Relaxed structures: In4Se3S

The S and Se atoms of In4Se3S were arranged in different patterns on the sites that they share. All patterns used one cell of 16 atoms with 8 of these sites, and the atoms and the lattice relaxed.

In4Se3S (P-6m2), relaxed in PBE+D3(BJ) (GPAW):
{"group": "P-6m2", "cell": {"a": 3.985, "c": 32.836}, "sites": [["In", "2h", "1/3", "2/3", 0.0425], ["In", "2h", "1/3", "2/3", 0.4577], ["In", "2i", "2/3", "1/3", 0.2037], ["In", "2i", "2/3", "1/3", 0.2884], ["S", "2i", "2/3", "1/3", 0.0766], ["Se", "2g", 0, 0, 0.164], ["Se", "2g", 0, 0, 0.3282], ["Se", "2i", "2/3", "1/3", 0.4179]]}
